Relaxed structures: CaMgPBr

In CaMgPBr, every Br atom was replaced by Cl or I. Each began in the structure of CaMgPBr, and the atoms and the lattice relaxed within its symmetry.

CaMgPI (R3m), held on the lattice of CaMgPBr, relaxed in PBE+D3(BJ) (GPAW):
{"group": "R3m", "cell": {"a": 4.05, "c": 20.072}, "sites": [["Ca", "3a", 0, 0, 0.4812], ["I", "3a", 0, 0, 0.2524], ["Mg", "3a", 0, 0, 0.0254], ["P", "3a", 0, 0, 0.7409]]}
